Relaxed structures: Mo3ReS8

The amount of As in Mo3ReS8 was varied, by putting it in place of one S atom (site 3 of 4) in cells of 48, 24 and 12 atoms. In each cell the atoms and the lattice relaxed.

Mo3ReS8 (Pmm2), relaxed in r2SCAN+D3(BJ) (VASP):
{"group": "Pmm2", "cell": {"a": 3.163, "b": 12.28, "c": 5.501}, "sites": [["Mo", "1a", 0, 0, 0.8337], ["Mo", "1b", 0, 0.5, 0.1844], ["Mo", "1c", 0.5, 0, 0.334], ["Re", "1d", 0.5, 0.5, 0.6482], ["S", "2g", 0, 0.1266, 0.1668], ["S", "2g", 0, 0.3784, 0.8333], ["S", "2h", 0.5, 0.1267, 0.6671], ["S", "2h", 0.5, 0.3696, 0.3327]]}

Mo3ReS8 (Pmm2), relaxed in rev-vdW-DF2 (VASP):
{"group": "Pmm2", "cell": {"a": 3.154, "b": 12.304, "c": 5.488}, "sites": [["Mo", "1a", 0, 0, 0.8335], ["Mo", "1b", 0, 0.5, 0.1851], ["Mo", "1c", 0.5, 0, 0.3339], ["Re", "1d", 0.5, 0.5, 0.6476], ["S", "2g", 0, 0.1277, 0.1666], ["S", "2g", 0, 0.3768, 0.8341], ["S", "2h", 0.5, 0.1279, 0.6669], ["S", "2h", 0.5, 0.3673, 0.3324]]}

As substituting for S (site 3 of 4) in Mo3ReS8 (Pmm2), 3.12% As, relaxed in r2SCAN+D3(BJ) (VASP):
48
Lattice="-6.3438 0.0021 -5.4954 6.3438 0.0021 -5.4954 0 -12.3255 0.0048" pbc="T T T"
S -0.002 -10.776 -10.068
S 0.001 -1.556 -10.072
Mo -0.048 -6.137 -9.947
Mo -1.587 -0.004 -9.155
Mo 1.586 -0.001 -9.154
As 1.586 -7.898 -9.105
S -1.636 -7.721 -9.136
S -1.644 -4.565 -9.123
S 1.586 -4.627 -9.107
Re -1.695 -6.146 -7.361
S -1.588 -10.774 -7.318
S 1.586 -10.777 -7.314
Re 1.586 -6.141 -7.315
S -1.588 -1.558 -7.324
S 1.586 -1.558 -7.324
S -0.058 -7.645 -6.457
S 3.23 -7.645 -6.457
S -0.066 -4.643 -6.453
S 3.238 -4.643 -6.453
S -3.266 -7.637 -6.373
S -3.262 -4.656 -6.382
Mo -3.172 -0.005 -6.41
Mo -0.002 -0.005 -6.409
Mo 3.174 -0.005 -6.409
S -3.17 -10.778 -4.573
S -0.001 -10.777 -4.574
S 3.173 -10.777 -4.574
Mo 0.032 -6.14 -4.573
Mo 3.14 -6.14 -4.573
S -3.173 -1.558 -4.577
S -0.001 -1.558 -4.58
S 3.173 -1.558 -4.58
Mo -3.123 -6.139 -4.451
S 1.586 -7.777 -3.754
S 1.586 -4.512 -3.751
Mo -1.585 -0.006 -3.66
Mo 1.586 -0.005 -3.664
S -1.536 -7.723 -3.641
S -1.528 -4.567 -3.628
Re 1.586 -6.146 -2.051
Re -1.477 -6.148 -1.866
S -1.584 -10.776 -1.823
S 1.586 -10.777 -1.826
S -1.584 -1.56 -1.829
S 1.586 -1.558 -1.832
S 0.094 -7.639 -0.878
S 0.09 -4.658 -0.887
Mo 0 -0.007 -0.915

As substituting for S (site 3 of 4) in Mo3ReS8 (Pmm2), 3.12% As, relaxed in rev-vdW-DF2 (VASP):
48
Lattice="-6.3308 0.0026 -5.486 6.3308 0.0026 -5.486 0 -12.3359 0.0058" pbc="T T T"
S 0.001 -1.571 -10.054
S -0.002 -10.768 -10.049
Mo -0.043 -6.141 -9.939
As 1.583 -7.937 -9.091
S -1.623 -7.751 -9.128
S 1.583 -4.61 -9.093
S -1.632 -4.545 -9.114
Mo -1.584 -0.002 -9.138
Mo 1.583 0 -9.137
Re -1.683 -6.151 -7.357
S -1.585 -10.766 -7.304
S 1.583 -10.769 -7.299
Re 1.583 -6.145 -7.3
S -1.585 -1.574 -7.311
S 1.583 -1.574 -7.311
S -3.253 -7.667 -6.368
S -0.055 -7.67 -6.435
S 3.221 -7.67 -6.435
S -3.249 -4.637 -6.378
S -0.064 -4.628 -6.431
S 3.23 -4.628 -6.431
Mo -3.166 -0.003 -6.399
Mo -0.002 -0.004 -6.397
Mo 3.167 -0.004 -6.397
S -3.163 -10.771 -4.563
S -0.001 -10.769 -4.564
S 3.167 -10.769 -4.564
S -3.166 -1.573 -4.568
S -0.001 -1.573 -4.571
S 3.167 -1.573 -4.571
Mo -3.122 -6.144 -4.453
Mo 0.036 -6.145 -4.55
Mo 3.13 -6.145 -4.55
S 1.583 -7.817 -3.742
S 1.583 -4.483 -3.739
Mo -1.581 -0.005 -3.652
Mo 1.583 -0.004 -3.657
S -1.542 -7.753 -3.642
S -1.533 -4.548 -3.628
Re 1.583 -6.151 -2.048
Re -1.482 -6.154 -1.871
S -1.58 -10.768 -1.818
S 1.583 -10.77 -1.822
S -1.58 -1.577 -1.825
S 1.583 -1.575 -1.829
S 0.088 -7.669 -0.882
S 0.084 -4.639 -0.892
Mo 0 -0.006 -0.913

As substituting for S (site 3 of 4) in Mo3ReS8 (Pmm2), 6.25% As, relaxed in r2SCAN+D3(BJ) (VASP):
24
Lattice="-6.3479 0 0 3.1739 -0.0022 5.4816 0 12.3616 -0.0049" pbc="T T T"
S -3.172 1.542 0.917
S -0.002 1.542 0.917
Mo -3.157 6.22 0.949
Mo -0.017 6.22 0.949
S -3.175 10.796 0.913
S 0.001 10.796 0.913
As -4.761 4.452 1.839
S -1.587 4.624 1.809
S -4.761 7.74 1.842
S -1.587 7.798 1.833
Mo -1.587 12.348 1.827
Mo -4.761 12.352 1.828
Re -1.587 6.202 3.569
Re 1.587 6.214 3.642
S -1.587 1.543 3.66
S 1.587 1.542 3.664
S -1.587 10.795 3.655
S 1.587 10.794 3.654
S -3.149 7.723 4.546
S -0.025 7.723 4.546
S -3.163 4.689 4.551
S -0.011 4.689 4.551
Mo -3.174 12.347 4.567
Mo 0 12.347 4.567

As substituting for S (site 3 of 4) in Mo3ReS8 (Pmm2), 6.25% As, relaxed in rev-vdW-DF2 (VASP):
24
Lattice="-6.3318 0 0 3.1659 -0.0016 5.4727 0 12.3578 -0.0037" pbc="T T T"
S -3.163 1.561 0.914
S -0.003 1.561 0.914
Mo -3.153 6.218 0.945
Mo -0.013 6.218 0.945
S -3.167 10.775 0.912
S 0.001 10.775 0.912
As -4.749 4.414 1.833
S -1.583 4.604 1.809
S -4.749 7.763 1.836
S -1.583 7.812 1.833
Mo -4.749 12.349 1.825
Mo -1.583 12.345 1.825
Re -1.583 6.2 3.578
Re 1.583 6.214 3.632
S -1.583 10.775 3.648
S 1.583 10.773 3.648
S -1.583 1.562 3.653
S 1.583 1.561 3.657
S -3.159 4.66 4.549
S -0.007 4.66 4.549
S -3.144 7.749 4.543
S -0.022 7.749 4.543
Mo -3.166 12.345 4.559
Mo 0 12.345 4.559

As substituting for S (site 3 of 4) in Mo3ReS8 (Pmm2), 12.5% As, relaxed in r2SCAN+D3(BJ) (VASP):
12
Lattice="-3.167 0 0 0 0.0003 -5.4745 0 -12.4677 0.0006" pbc="T T T"
S 0 -10.936 -4.563
Mo 0 -6.152 -4.567
S 0 -1.579 -4.559
As -1.583 -7.94 -3.642
S -1.583 -4.639 -3.618
Mo -1.583 -0.022 -3.648
S -1.583 -10.934 -1.819
Re -1.583 -6.181 -1.828
S -1.583 -1.579 -1.824
S 0 -7.713 -0.922
S 0 -4.635 -0.943
Mo 0 -0.026 -0.911

As substituting for S (site 3 of 4) in Mo3ReS8 (Pmm2), 12.5% As, relaxed in rev-vdW-DF2 (VASP):
12
Lattice="-3.167 0 0 0 0.0002 -5.4727 0 -12.468 0.0004" pbc="T T T"
S 0 -10.918 -4.562
Mo 0 -6.154 -4.563
S 0 -1.591 -4.558
As -1.583 -7.971 -3.642
S -1.583 -4.623 -3.62
Mo -1.583 -0.019 -3.647
S -1.583 -10.916 -1.819
Re -1.583 -6.182 -1.828
S -1.583 -1.591 -1.824
S 0 -7.731 -0.92
S 0 -4.619 -0.939
Mo 0 -0.024 -0.912
